Relaxed structures from a DFT study of Pb on Al's site in AlAs (F-43m)

They can include metastable forms and reference structures, such as a clean host or a free molecule. Learned potentials proposed many of the starting structures, and made any amorphous part.

A periodic cell (Al26As27Pb, charge -1), relaxed in r2SCAN:
54
Lattice="-8.5181 0 8.5181 0 8.5181 8.5181 -8.5181 8.5181 0" pbc="T T T"
Pb -8 8.076 0.501
Al -0.041 2.9 2.863
As -4.301 4.306 4.216
As -7.143 7.15 4.21
As -9.999 9.963 4.225
Al -2.875 2.879 5.645
Al -5.718 5.73 5.636
Al -8.563 8.55 5.65
Al -5.67 11.352 5.683
As -12.811 9.964 7.042
As -7.109 4.296 7.071
As -9.965 7.112 7.071
As -4.284 7.113 7.083
As -7.134 9.951 7.085
As -9.974 12.825 7.067
Al -5.653 2.91 8.475
Al -8.54 5.691 8.5
Al -2.908 5.668 8.513
Al -11.386 8.549 8.474
Al -5.705 8.523 8.505
Al -2.759 11.268 8.513
Al -8.556 11.39 8.484
As -9.965 4.29 9.93
As -12.826 7.149 9.894
As -7.113 7.094 9.927
As -9.955 9.951 9.907
As -4.31 9.97 9.922
As -12.771 12.765 9.929
As -7.152 12.854 9.88
As -10.236 15.472 10.125
As -15.378 10.288 10.169
Al -5.703 5.644 11.343
Al -11.398 5.729 11.317
Al -8.534 8.523 11.334
Al -5.735 11.42 11.301
Al -2.951 8.531 11.375
Al -14.142 8.601 11.413
Al -11.356 11.358 11.369
Al -8.609 14.178 11.389
As -7.114 9.969 12.727
As -9.954 7.111 12.755
As -9.925 12.71 12.844
As -15.633 12.757 12.789
As -12.802 15.589 12.751
As -12.687 9.935 12.868
Al -8.528 5.666 14.134
Al -5.658 8.535 14.085
Al -11.375 14.172 14.18
Al -11.254 8.536 14.301
Al -8.522 11.275 14.272
As -15.416 15.46 15.308
As -12.706 12.701 15.628
As -9.761 9.798 15.786
Al -14.156 14.171 16.944

A periodic cell (Al26As27Pb, atomic moments summing to 0.5 μB), relaxed in r2SCAN:
54
Lattice="-8.5181 0 8.5181 0 8.5181 8.5181 -8.5181 8.5181 0" pbc="T T T"
Al -2.866 2.867 0.018
Al -2.84 5.674 2.841
Al -0.015 2.867 2.87
Al -8.508 5.659 2.858
Al -11.388 8.514 2.875
Al -5.649 8.493 2.862
As -4.255 4.252 4.26
As -7.096 7.094 4.261
As -9.941 9.934 4.26
Al -8.492 2.871 5.642
Al 0.001 5.647 5.647
Al -5.671 5.676 5.678
Al -8.518 8.517 5.679
Al -2.862 8.491 5.65
Al -5.676 11.344 5.679
Al -11.35 11.355 5.684
As -7.093 4.267 7.098
As -9.939 7.094 7.092
As -4.256 7.094 7.104
As -12.776 9.933 7.09
As -7.098 9.933 7.102
As -9.934 12.785 7.101
Pb -8.5 0.025 8.498
Al -5.639 2.874 8.502
Al -14.166 5.649 8.516
Al -8.516 5.685 8.517
Al -11.355 8.516 8.512
Al -5.675 8.518 8.522
Al -8.515 11.36 8.518
Al -11.376 14.175 8.521
As -9.935 4.266 9.938
As -12.772 7.091 9.93
As -7.093 7.095 9.939
As -9.933 9.933 9.932
As -4.255 9.933 9.944
As -12.767 12.774 9.942
As -7.093 12.783 9.934
As -15.451 10.109 10.097
As -10.074 15.5 10.078
Al -8.513 8.517 11.354
Al -11.351 11.348 11.354
Al -5.677 11.355 11.353
Al -14.197 14.186 11.355
As -9.93 7.091 12.772
As -12.772 9.93 12.774
As -7.087 9.931 12.772
As -15.609 12.764 12.777
As -9.932 12.772 12.767
As -12.769 15.593 12.769
Al -14.149 17.031 14.149
Al -11.351 14.184 14.193
As -10.101 10.112 15.445
As -15.456 15.48 15.452
As -12.774 12.765 15.61

A periodic cell (Al26As27Pb, charge -1), relaxed in r2SCAN:
54
Lattice="-8.5181 0 8.5181 0 8.5181 8.5181 -8.5181 8.5181 0" pbc="T T T"
Pb -7.917 7.928 0.594
As -4.294 4.3 4.224
As -7.136 7.142 4.223
As -9.985 9.961 4.233
Al -5.714 5.719 5.646
Al -2.866 2.877 5.651
Al -8.555 8.544 5.659
As -7.106 4.284 7.077
As -9.958 7.111 7.079
As -4.282 7.108 7.087
As -7.122 9.946 7.089
As -12.801 9.964 7.052
As -9.964 12.817 7.076
Al -5.655 2.899 8.487
Al -8.533 5.684 8.504
Al -2.909 5.658 8.513
Al -11.378 8.545 8.483
Al -5.696 8.519 8.513
Al -8.547 11.378 8.491
As -9.959 4.282 9.931
As -12.812 7.14 9.9
As -7.109 7.092 9.93
As -9.949 9.947 9.917
As -4.3 9.967 9.926
As -12.773 12.758 9.939
As -7.145 12.837 9.89
As -15.415 10.232 10.136
As -10.236 15.453 10.138
Al -11.389 5.718 11.323
Al -5.695 5.652 11.347
Al -8.524 8.52 11.342
Al -5.726 11.411 11.31
Al -8.549 2.895 11.38
Al -2.941 8.535 11.382
Al -14.135 8.595 11.419
Al -11.354 11.351 11.376
Al -8.602 14.158 11.408
As -7.11 9.968 12.738
As -9.949 7.107 12.756
As -15.619 12.754 12.785
As -12.794 15.591 12.76
As -12.686 9.928 12.868
As -9.925 12.698 12.854
Al -8.526 5.657 14.13
Al -5.652 8.538 14.096
Al -14.18 11.348 14.202
Al -11.367 14.17 14.187
Al -11.246 8.537 14.309
Al -8.533 11.258 14.29
As -15.41 15.449 15.313
As -12.697 12.694 15.628
As -9.746 9.768 15.807
Al -11.263 11.254 17.023
Al -14.142 14.155 16.951

A periodic cell (Al26As27Pb, charge -1), relaxed in r2SCAN:
54
Lattice="-8.5181 0 8.5181 0 8.5181 8.5181 -8.5181 8.5181 0" pbc="T T T"
Pb -8.195 8.397 0.357
Al -2.89 5.717 2.831
Al -0.062 2.895 2.89
As -4.311 4.285 4.239
As -7.149 7.127 4.227
As -10.006 9.939 4.238
Al -2.885 2.849 5.661
Al -5.72 5.718 5.66
Al -0.019 5.665 5.658
Al -8.574 8.526 5.665
Al -5.689 11.347 5.692
Al -2.782 8.528 5.769
As -7.119 4.287 7.082
As -9.983 7.091 7.086
As -4.285 7.106 7.102
As -12.824 9.943 7.063
As -7.143 9.937 7.094
As -9.986 12.802 7.083
Al -5.662 2.897 8.488
Al -8.553 5.676 8.516
Al -2.893 5.666 8.531
Al -11.401 8.528 8.496
Al -5.717 8.51 8.518
Al -2.816 11.303 8.529
Al -8.566 11.371 8.502
As -9.987 4.285 9.948
As -12.84 7.128 9.918
As -7.124 7.081 9.943
As -9.973 9.941 9.927
As -4.31 9.948 9.936
As -12.772 12.767 9.922
As -7.157 12.821 9.914
As -10.203 15.477 10.114
As -15.303 10.364 10.281
Al -5.74 11.381 11.329
Al -8.55 8.51 11.35
Al -2.947 8.495 11.382
Al -14.164 8.569 11.422
Al -11.379 11.35 11.378
Al -14.229 14.141 11.359
Al -8.608 14.177 11.386
As -9.966 7.107 12.784
As -7.133 9.948 12.758
As -9.935 12.724 12.826
As -15.664 12.762 12.817
As -12.817 15.581 12.772
As -12.718 9.919 12.868
Al -5.684 8.501 14.124
Al -11.393 14.156 14.191
Al -8.538 11.306 14.252
As -15.465 15.476 15.383
As -12.756 12.725 15.65
As -9.878 9.9 15.706
Al -14.198 14.173 16.981

A periodic cell (Al63As64Pb, charge +1), relaxed in r2SCAN:
128
Lattice="-11.3574 0 11.3574 0 11.3574 11.3574 -11.3574 11.3574 0" pbc="T T T"
Al -2.89 2.888 0.022
Al -5.681 5.681 0.007
Al -8.475 8.474 0.029
Al -5.684 2.841 2.842
Al -8.511 5.666 2.845
Al -2.846 5.678 2.846
Al -5.671 8.506 2.849
Al -2.879 0.021 2.881
Al -0.022 2.887 2.89
Al -11.325 8.474 2.883
Al -8.466 11.323 2.891
As -4.258 4.252 4.26
As -7.096 7.089 4.261
As -9.934 9.936 4.274
As -12.773 12.775 4.268
Al -5.678 0.009 5.679
Al -8.514 2.841 5.672
Al -11.349 5.681 5.676
Al -5.677 5.668 5.679
Al -0.007 5.68 5.681
Al -14.195 8.522 5.683
Al -8.507 8.506 5.687
Al -2.848 8.506 5.672
Al -5.678 11.349 5.678
Al -11.355 11.356 5.695
Al -14.199 14.198 5.686
Al -8.518 14.199 5.691
As -7.097 4.252 7.099
As -9.934 7.097 7.099
As -4.259 7.09 7.098
As -12.776 9.935 7.103
As -7.096 9.936 7.098
As -15.613 12.776 7.101
As -9.934 12.777 7.102
As -12.774 15.615 7.1
Al -8.477 0.022 8.477
Al -11.333 2.889 8.466
Al -14.199 5.692 8.515
Al -8.51 5.678 8.512
Al -17.032 8.522 8.519
Al -11.353 8.515 8.52
Al -5.684 8.506 8.51
Al -0.028 8.474 8.475
Al -2.891 11.325 8.465
Al -14.194 11.356 8.521
Al -8.518 11.351 8.519
Al -17.029 14.198 8.516
Al -11.358 14.192 8.521
Al -5.691 14.199 8.517
Al -14.201 17.025 8.514
Al -8.521 17.032 8.521
As -9.938 4.266 9.939
As -12.778 7.1 9.937
As -7.098 7.097 9.935
As -15.612 9.935 9.939
As -9.937 9.937 9.938
As -4.27 9.936 9.936
As -18.447 12.775 9.941
As -12.776 12.775 9.939
As -7.1 12.778 9.934
As -15.615 15.615 9.941
As -9.936 15.612 9.937
As -12.776 18.445 9.939
Al -8.467 2.887 11.336
Al -2.88 8.474 11.331
Pb -11.359 0.024 11.355
Al -11.357 5.691 11.358
Al -5.676 5.68 11.351
Al -14.195 8.515 11.361
Al -8.518 8.516 11.354
Al -17.021 11.356 11.359
Al -11.357 11.354 11.357
Al -5.692 11.356 11.356
Al -14.194 14.192 11.356
Al -8.519 14.192 11.359
Al -11.357 17.019 11.357
As -12.776 4.266 12.776
As -15.616 7.097 12.78
As -9.936 7.101 12.778
As -18.442 9.935 12.78
As -12.777 9.936 12.777
As -7.101 9.935 12.776
As -15.613 12.777 12.78
As -9.938 12.775 12.776
As -4.266 12.775 12.774
As -18.438 15.635 12.788
As -12.778 15.612 12.778
As -7.099 15.615 12.774
As -15.627 18.446 12.783
As -9.937 18.443 12.777
As -21.162 12.901 12.912
As -12.886 21.177 12.891
Al -8.515 5.691 14.2
Al -11.361 8.516 14.195
Al -5.682 8.522 14.196
Al -14.195 11.351 14.196
Al -8.519 11.356 14.194
Al -17.024 14.199 14.197
Al -11.355 14.192 14.194
Al -14.192 17.032 14.194
As -12.78 7.097 15.616
As -15.617 9.936 15.617
As -9.938 9.935 15.611
As -18.44 12.791 15.632
As -12.78 12.778 15.613
As -7.1 12.776 15.613
As -21.284 15.635 15.634
As -15.615 15.624 15.614
As -9.939 15.614 15.615
As -12.782 18.446 15.628
As -18.453 18.463 15.618
As -15.628 21.294 15.629
Al -8.519 8.522 17.031
Al -11.358 11.356 17.02
Al -14.197 14.199 17.023
Al -17.036 17.04 17.036
As -12.779 9.936 18.442
As -15.632 12.792 18.438
As -9.94 12.775 18.447
As -12.788 15.636 18.437
As -21.289 18.446 18.444
As -18.443 21.294 18.442
As -18.457 15.624 18.457
As -15.618 18.464 18.453
As -12.912 12.906 21.158
As -21.182 21.177 21.184
As -15.634 15.636 21.283
As -18.445 18.446 21.289

A periodic cell (Al63As64Pb, charge -1), relaxed in r2SCAN:
128
Lattice="-11.3574 0 11.3574 0 11.3574 11.3574 -11.3574 11.3574 0" pbc="T T T"
Al -5.644 5.644 0.014
Pb -11.225 11.177 0.136
Al -5.67 2.831 2.85
Al -8.521 5.688 2.833
Al -14.252 11.342 2.909
As -9.937 9.938 4.245
As -4.252 4.261 4.266
As -7.097 7.103 4.257
As -12.774 12.78 4.262
Al -8.503 2.83 5.683
Al -11.339 5.644 5.709
Al -5.675 5.682 5.68
Al -14.178 8.499 5.696
Al -8.522 8.522 5.675
Al -17.012 11.345 5.7
Al -5.646 11.338 5.707
Al -11.352 11.355 5.676
Al -14.188 14.194 5.687
Al -8.497 14.18 5.695
Al -11.343 17.014 5.696
As -7.088 4.26 7.102
As -9.921 7.092 7.107
As -4.252 7.098 7.102
As -12.759 9.934 7.109
As -7.089 9.922 7.107
As -15.6 12.78 7.111
As -9.929 12.764 7.11
As -12.775 15.61 7.114
Al -11.348 2.832 8.532
Al -14.171 5.657 8.539
Al -8.505 5.676 8.531
Al -17.013 8.498 8.532
Al -11.341 8.509 8.528
Al -5.667 8.512 8.534
Al -19.802 11.342 8.46
Al -8.504 11.346 8.529
Al -14.185 11.35 8.526
Al -17.023 14.194 8.523
Al -11.345 14.191 8.526
Al -5.652 14.176 8.537
Al -14.184 17.041 8.528
Al -8.495 17.012 8.53
As -9.919 4.255 9.947
As -18.448 12.78 9.936
As -12.761 12.767 9.949
As -15.597 15.61 9.936
As -12.766 18.47 9.945
As -12.757 7.091 9.954
As -7.077 7.085 9.951
As -15.602 9.933 9.952
As -9.919 9.925 9.954
As -4.244 9.929 9.952
As -7.083 12.763 9.954
As -9.928 15.607 9.954
Al -14.179 2.833 11.362
Al -11.336 5.668 11.374
Al -14.183 8.509 11.369
Al -8.495 8.504 11.375
Al -11.34 11.347 11.371
Al -5.658 11.346 11.377
Al -17.035 11.356 11.359
Al -19.818 14.24 11.376
Al -14.184 14.191 11.365
Al -8.503 14.187 11.371
Al -17.016 17.012 11.368
Al -11.348 17.044 11.363
Al -14.247 19.816 11.39
As -12.763 4.256 12.791
As -15.605 7.092 12.79
As -9.914 7.085 12.796
As -18.464 9.937 12.774
As -12.757 9.925 12.792
As -7.074 9.922 12.797
As -15.6 12.764 12.782
As -9.916 12.761 12.794
As -4.244 12.776 12.792
As -18.404 15.629 12.795
As -12.756 15.607 12.783
As -7.091 15.612 12.793
As -15.635 18.396 12.799
As -9.935 18.482 12.775
As -21.087 13.012 12.98
As -13.05 21.07 13.031
Al -14.179 5.676 14.206
Al -17.036 8.521 14.191
Al -11.335 8.504 14.215
Al -14.182 11.346 14.207
Al -8.492 11.342 14.219
Al -19.83 11.382 14.237
Al -17.016 14.18 14.214
Al -11.34 14.186 14.207
Al -19.851 17.015 14.217
Al -14.18 17.012 14.216
Al -17.009 19.856 14.221
Al -22.692 14.241 14.25
Al -11.392 19.827 14.251
As -12.759 7.085 15.633
As -15.603 9.922 15.622
As -9.913 9.922 15.636
As -12.757 12.762 15.627
As -7.076 12.77 15.635
As -15.594 15.592 15.637
As -9.918 15.611 15.621
As -18.432 18.435 15.636
As -18.401 12.759 15.667
As -21.273 15.63 15.665
As -12.76 18.394 15.673
As -15.632 21.278 15.675
Al -14.176 8.511 17.045
Al -11.333 11.345 17.052
Al -14.173 14.175 17.058
Al -17.01 17.014 17.057
Al -19.847 19.856 17.059
As -21.269 18.398 18.434
As -18.394 21.277 18.439
As -12.758 9.928 18.467
As -15.599 12.755 18.469
As -9.919 12.776 18.466
As -18.431 15.593 18.474
As -12.754 15.601 18.473
As -15.59 18.436 18.477
Al -22.677 19.818 19.823
Al -14.179 11.355 19.889
As -21.041 21.076 21.025
As -12.834 12.85 21.235
As -15.596 15.601 21.313
As -18.395 18.395 21.307
Al -19.817 19.827 22.676

A periodic cell (Al63As64Pb, atomic moments summing to 0.5 μB), relaxed in r2SCAN:
128
Lattice="-11.3574 0 11.3574 0 11.3574 11.3574 -11.3574 11.3574 0" pbc="T T T"
Al -2.881 2.884 0.005
Al -5.678 5.678 -0.001
Al -5.682 2.843 2.841
Al -8.518 5.679 2.838
Al -2.842 5.684 2.841
Al -2.885 0.004 2.885
Al -0.005 2.885 2.881
Al -11.356 8.482 2.879
Al -8.479 11.354 2.877
As -4.26 4.263 4.26
As -7.1 7.103 4.258
As -9.939 9.942 4.261
As -12.779 12.782 4.261
Al -5.677 0.002 5.678
Al -8.515 2.843 5.675
Al -2.841 2.843 5.682
Al -11.356 5.679 5.677
Al -5.679 5.683 5.678
Al 0.001 5.678 5.678
Al -14.196 8.518 5.679
Al -8.517 8.52 5.681
Al -11.36 11.36 5.682
Al -5.678 11.358 5.678
Al -8.517 14.197 5.682
As -7.097 4.264 7.097
As -9.937 7.101 7.095
As -4.258 7.102 7.099
As -12.778 9.94 7.099
As -7.097 9.941 7.097
As -15.618 12.782 7.097
As -9.938 12.779 7.1
As -12.778 15.621 7.097
Al -8.469 0.003 8.469
Al -5.676 2.843 8.516
Al -11.35 2.885 8.475
Al -14.198 5.683 8.515
Al -8.515 5.685 8.516
Al -2.839 5.679 8.518
Al -17.033 8.517 8.516
Al -11.356 8.518 8.517
Al -5.68 8.52 8.517
Al -14.198 11.36 8.516
Al -8.518 11.358 8.518
Al -2.877 11.352 8.479
Al -11.359 14.199 8.517
Al -5.682 14.197 8.517
Al -8.518 17.033 8.518
As -9.936 4.267 9.936
As -12.778 7.101 9.936
As -7.095 7.1 9.937
As -15.615 9.939 9.936
As -9.937 9.939 9.938
As -4.261 9.941 9.939
As -18.454 12.781 9.935
As -12.777 12.779 9.937
As -7.099 12.779 9.939
As -15.616 15.621 9.936
As -9.939 15.617 9.939
As -12.777 18.461 9.938
Al -8.474 2.886 11.353
Al -11.357 5.685 11.357
Al -5.677 5.679 11.357
Al -19.833 8.479 11.356
Al -14.198 8.517 11.358
Al -8.516 8.518 11.357
Al -2.88 8.48 11.357
Pb -22.71 11.356 11.354
Al -17.033 11.36 11.354
Al -11.357 11.358 11.357
Al -5.681 11.359 11.36
Al -14.197 14.199 11.355
Al -8.517 14.199 11.359
Al -11.357 17.038 11.356
As -12.779 4.267 12.778
As -15.619 7.1 12.777
As -9.936 7.101 12.778
As -18.454 9.941 12.773
As -12.777 9.939 12.777
As -7.099 9.939 12.778
As -15.614 12.779 12.775
As -9.937 12.779 12.777
As -4.261 12.782 12.779
As -18.433 15.64 12.783
As -12.775 15.617 12.775
As -7.097 15.622 12.777
As -15.636 18.436 12.78
As -9.938 18.46 12.775
As -21.132 12.951 12.939
As -12.944 21.142 12.942
Al -8.515 5.683 14.199
Al -17.034 8.519 14.196
Al -11.358 8.517 14.198
Al -5.679 8.518 14.197
Al -14.197 11.357 14.197
Al -8.515 11.36 14.198
Al -17.031 14.198 14.197
Al -11.355 14.199 14.197
Al -14.194 17.034 14.196
As -12.778 7.099 15.619
As -15.618 9.94 15.617
As -9.936 9.938 15.614
As -18.435 12.783 15.636
As -12.775 12.779 15.614
As -7.096 12.782 15.617
As -21.289 15.639 15.637
As -15.613 15.618 15.613
As -9.936 15.621 15.616
As -12.778 18.437 15.636
As -18.453 18.458 15.617
As -15.638 21.293 15.639
Al -14.198 8.519 17.033
Al -8.516 8.516 17.033
Al -11.354 11.359 17.032
Al -14.196 14.198 17.031
Al -17.035 17.034 17.036
As -15.635 12.784 18.435
As -12.782 15.639 18.434
As -21.291 18.434 18.434
As -18.431 21.291 18.43
As -12.775 9.94 18.452
As -9.935 12.78 18.452
As -18.457 15.617 18.457
As -15.616 18.459 18.453
Al -11.357 8.478 19.831
As -12.939 12.949 21.131
As -21.124 21.136 21.121
As -15.636 15.638 21.288
As -18.434 18.435 21.291

A periodic cell (Al26As27Pb, charge -1), relaxed in r2SCAN:
54
Lattice="-8.5181 0 8.5181 0 8.5181 8.5181 -8.5181 8.5181 0" pbc="T T T"
Al -2.868 2.904 0.067
Al -8.497 5.702 2.849
Al -5.638 2.852 2.878
Al -11.34 8.497 2.921
As -4.213 4.286 4.298
As -7.072 7.117 4.271
As -9.905 9.952 4.3
Al -8.446 2.904 5.647
Al -11.321 5.621 5.708
Al -5.633 5.72 5.705
Al -14.11 8.495 5.692
Al -8.484 8.518 5.71
Al -11.306 11.378 5.728
As -7.048 4.296 7.115
As -9.91 7.089 7.119
As -4.204 7.126 7.138
As -7.061 9.945 7.134
As -12.732 9.95 7.13
As -9.888 12.813 7.144
Al -14.181 5.701 8.533
Al -8.484 5.685 8.55
Al -11.32 8.516 8.548
Al -14.183 11.354 8.541
Al -5.634 8.531 8.564
Al -8.47 11.374 8.56
Al -11.345 14.19 8.586
As -15.605 9.999 9.946
As -12.768 12.759 9.947
As -9.919 4.295 9.985
As -12.763 7.118 9.959
As -7.053 7.099 9.977
As -9.895 9.945 9.97
As -4.216 9.944 10.004
As -7.055 12.809 9.976
As -10.045 15.534 10.108
Al -14.237 8.542 11.314
Al -11.326 5.724 11.398
Al -8.468 8.529 11.397
Al -17.01 11.354 11.368
Al -11.332 11.362 11.385
Al -14.153 14.18 11.396
As -12.832 9.932 12.717
As -9.867 12.802 12.747
As -9.894 7.128 12.831
As -7.029 9.939 12.817
As -15.604 12.761 12.781
As -12.729 15.594 12.819
Al -11.396 8.561 14.156
Al -14.165 11.364 14.215
Al -16.963 14.192 14.208
As -10.391 10.495 15.16
As -15.441 15.534 15.508
As -12.8 12.803 15.678
Pb -8.816 8.641 16.735

A periodic cell (Al26As27Pb, charge +1), relaxed in r2SCAN:
54
Lattice="-8.5181 0 8.5181 0 8.5181 8.5181 -8.5181 8.5181 0" pbc="T T T"
Al -2.888 2.883 0.018
Al -5.656 5.645 0.041
Al -2.835 5.652 2.843
Al -2.865 0.004 2.87
Al -0.012 2.881 2.892
Al -8.469 5.649 2.859
Al -5.632 8.462 2.886
As -4.271 4.256 4.256
As -7.095 7.094 4.28
As -9.936 9.934 4.256
Al -5.647 0.01 5.648
Al -8.488 2.88 5.63
Al -2.885 8.467 5.629
Al -2.85 2.831 5.664
Al -0.03 5.642 5.654
Al -11.347 5.687 5.683
Al -5.678 5.664 5.69
Al -8.522 8.519 5.685
Al -5.688 11.351 5.69
As -7.104 4.257 7.112
As -9.939 7.106 7.102
As -4.266 7.098 7.105
As -12.776 9.937 7.095
As -7.104 9.938 7.099
As -9.947 12.762 7.089
Pb -8.527 0.078 8.505
Al -5.629 2.877 8.503
Al -2.859 5.645 8.489
Al -8.521 5.687 8.519
Al -11.359 8.517 8.517
Al -5.691 8.516 8.517
Al -8.523 11.35 8.514
As -9.927 4.251 9.932
As -12.759 7.086 9.944
As -7.101 7.1 9.938
As -9.939 9.935 9.931
As -4.252 9.924 9.928
As -7.09 12.751 9.941
As -12.763 12.789 9.951
As -10.015 15.511 10.029
As -15.463 10.056 10.091
Al -8.522 8.514 11.347
Al -11.341 11.353 11.346
Al -5.679 5.687 11.352
Al -5.669 11.333 11.359
As -9.936 7.09 12.765
As -7.101 9.926 12.773
As -12.778 9.958 12.772
As -15.596 12.794 12.791
As -9.941 12.796 12.761
As -12.776 15.606 12.781
As -10.1 10.08 15.448
As -15.523 15.511 15.532
As -12.792 12.799 15.602

A periodic cell (Al26As27Pb, charge -1), relaxed in HSE06:
54
Lattice="-8.5181 0 8.5181 0 8.5181 8.5181 -8.5181 8.5181 0" pbc="T T T"
Pb -8.028 8.076 0.481
Al -0.044 2.906 2.862
As -4.296 4.299 4.222
As -7.145 7.149 4.203
As -9.989 9.96 4.231
Al -5.719 5.728 5.632
Al -2.866 2.877 5.651
Al -8.556 8.546 5.654
As -12.802 9.963 7.049
As -7.114 4.293 7.063
As -9.962 7.11 7.075
As -4.284 7.117 7.074
As -7.124 9.951 7.085
As -9.965 12.823 7.075
Al -5.654 2.912 8.473
Al -8.535 5.69 8.502
Al -2.913 5.667 8.509
Al -11.382 8.546 8.482
Al -5.699 8.524 8.508
Al -8.548 11.385 8.49
As -9.972 4.29 9.922
As -12.832 7.147 9.891
As -7.109 7.098 9.929
As -9.953 9.952 9.916
As -4.304 9.98 9.918
As -12.772 12.763 9.928
As -7.153 12.86 9.882
As -10.253 15.472 10.132
As -15.396 10.278 10.152
Al -5.698 5.647 11.345
Al -11.403 5.726 11.317
Al -8.53 8.525 11.339
Al -5.735 11.423 11.301
Al -2.955 8.542 11.382
Al -14.15 8.599 11.403
Al -11.357 11.359 11.373
Al -8.612 14.18 11.387
As -7.117 9.98 12.732
As -9.961 7.115 12.754
As -9.921 12.709 12.848
As -15.631 12.757 12.788
As -12.8 15.592 12.755
As -12.692 9.929 12.862
Al -8.53 5.666 14.128
Al -5.652 8.547 14.081
Al -14.182 11.354 14.199
Al -11.373 14.173 14.181
Al -11.253 8.544 14.302
Al -8.536 11.264 14.283
As -15.412 15.467 15.295
As -12.703 12.703 15.632
As -9.75 9.772 15.801
Al -14.162 14.175 16.94
Al -11.269 11.26 17.018

A periodic cell (Al26As27Pb, net moment 1 μB), relaxed in HSE06:
54
Lattice="-8.5181 0 8.5181 0 8.5181 8.5181 -8.5181 8.5181 0" pbc="T T T"
Al -2.869 2.868 0.013
Al -5.684 2.844 2.838
Al -2.844 5.684 2.841
Al -2.877 -0.001 2.877
Al -0.011 2.872 2.873
Al -8.52 5.657 2.866
Al -5.655 8.509 2.867
As -4.262 4.265 4.26
As -7.104 7.103 4.26
As -9.946 9.943 4.261
Al -2.841 2.844 5.683
Al -8.507 2.87 5.652
Al -11.356 5.675 5.682
Al -5.68 5.684 5.68
Al -0.001 5.652 5.651
Al -8.524 8.522 5.68
Al -2.863 8.505 5.659
Al -5.681 11.351 5.684
As -7.097 4.268 7.101
As -9.94 7.102 7.1
As -4.261 7.1 7.105
As -12.782 9.942 7.096
As -7.103 9.939 7.103
As -9.94 12.789 7.101
Al -5.646 2.876 8.514
Al -14.171 5.654 8.516
Al -8.52 5.682 8.521
Al -2.868 5.655 8.523
Pb -17.028 8.526 8.527
Al -11.361 8.521 8.516
Al -5.68 8.52 8.524
Al -8.521 11.363 8.519
As -9.942 4.267 9.942
As -12.782 7.103 9.934
As -7.099 7.101 9.941
As -9.937 9.94 9.937
As -4.261 9.942 9.945
As -12.774 12.779 9.947
As -7.102 12.79 9.936
As -15.46 10.112 10.099
As -10.096 15.483 10.095
Al -8.517 8.52 11.36
Al -11.355 11.352 11.359
Al -14.199 14.194 11.359
As -9.936 7.1 12.779
As -12.775 9.938 12.782
As -7.095 9.941 12.779
As -15.614 12.776 12.781
As -9.939 12.777 12.779
As -12.776 15.606 12.778
Al -5.643 8.515 14.16
As -10.088 10.1 15.467
As -15.462 15.478 15.456
As -12.776 12.775 15.615

A periodic cell (Al26As27Pb, charge -1), relaxed in DD-RSH-CAM:
54
Lattice="-8.5181 0 8.5181 0 8.5181 8.5181 -8.5181 8.5181 0" pbc="T T T"
Pb -8.017 8.066 0.492
Al -0.047 2.907 2.862
As -4.296 4.3 4.221
As -7.146 7.15 4.203
As -9.99 9.96 4.231
Al -5.72 5.728 5.631
Al -2.866 2.877 5.651
Al -8.556 8.545 5.655
As -12.802 9.963 7.048
As -7.115 4.294 7.062
As -9.962 7.11 7.075
As -4.284 7.118 7.073
As -7.124 9.951 7.086
As -9.965 12.823 7.075
Al -5.654 2.913 8.47
Al -8.535 5.69 8.502
Al -2.913 5.667 8.506
Al -11.381 8.546 8.482
Al -5.699 8.524 8.508
Al -8.548 11.384 8.49
As -9.973 4.291 9.921
As -12.833 7.148 9.89
As -7.109 7.097 9.929
As -9.953 9.952 9.916
As -4.305 9.981 9.917
As -12.772 12.762 9.928
As -7.154 12.861 9.88
As -10.252 15.474 10.13
As -15.396 10.28 10.153
Al -5.699 5.646 11.344
Al -11.404 5.727 11.316
Al -8.53 8.525 11.339
Al -5.736 11.424 11.3
Al -2.957 8.544 11.381
Al -14.15 8.597 11.404
Al -11.357 11.358 11.373
Al -8.61 14.18 11.387
As -7.119 9.982 12.731
As -9.963 7.116 12.754
As -9.921 12.709 12.848
As -15.632 12.756 12.788
As -12.801 15.592 12.754
As -12.692 9.929 12.862
Al -8.533 5.666 14.128
Al -5.652 8.549 14.08
Al -14.182 11.354 14.2
Al -11.374 14.173 14.18
Al -11.251 8.545 14.303
Al -8.537 11.263 14.284
As -15.414 15.469 15.296
As -12.703 12.703 15.632
As -9.744 9.767 15.807
Al -14.162 14.175 16.942
Al -11.268 11.259 17.018

A periodic cell (Al26As27Pb, net moment 1 μB), relaxed in DD-RSH-CAM:
54
Lattice="-8.5181 0 8.5181 0 8.5181 8.5181 -8.5181 8.5181 0" pbc="T T T"
Al -2.868 2.868 0.019
Al -5.656 5.657 0.002
Pb -8.505 8.512 0.009
Al -5.684 2.845 2.837
Al -2.844 5.682 2.841
Al -2.881 0.003 2.88
Al -0.017 2.872 2.873
Al -8.517 5.658 2.865
Al -5.657 8.503 2.864
As -4.262 4.264 4.261
As -7.106 7.104 4.262
As -9.945 9.941 4.262
Al -5.642 0.004 5.641
Al -2.839 2.844 5.684
Al -8.499 2.866 5.655
Al -5.68 5.683 5.679
Al -0.004 5.656 5.654
Al -8.524 8.522 5.684
Al -2.86 8.499 5.661
Al -5.68 11.353 5.683
As -7.099 4.273 7.102
As -9.943 7.101 7.097
As -4.263 7.102 7.107
As -12.778 9.942 7.095
As -7.101 9.942 7.101
As -9.938 12.789 7.103
Al -5.649 2.873 8.506
Al -8.519 5.689 8.521
Al -2.867 5.656 8.521
Al -11.357 8.522 8.516
Al -5.684 8.52 8.524
Al -8.52 11.36 8.519
As -9.939 4.273 9.939
As -12.778 7.103 9.932
As -7.096 7.1 9.944
As -9.938 9.941 9.938
As -4.264 9.941 9.944
As -12.776 12.776 9.943
As -7.103 12.789 9.935
As -15.47 10.106 10.089
As -10.095 15.495 10.092
Al -8.516 8.521 11.356
Al -11.356 11.353 11.361
Al -14.198 14.191 11.361
As -9.934 7.101 12.774
As -12.776 9.935 12.782
As -7.094 9.941 12.774
As -15.617 12.776 12.782
As -9.935 12.774 12.78
As -12.779 15.607 12.78
Al -11.358 14.191 14.198
As -10.079 10.091 15.478
As -15.465 15.492 15.458
As -12.778 12.775 15.619
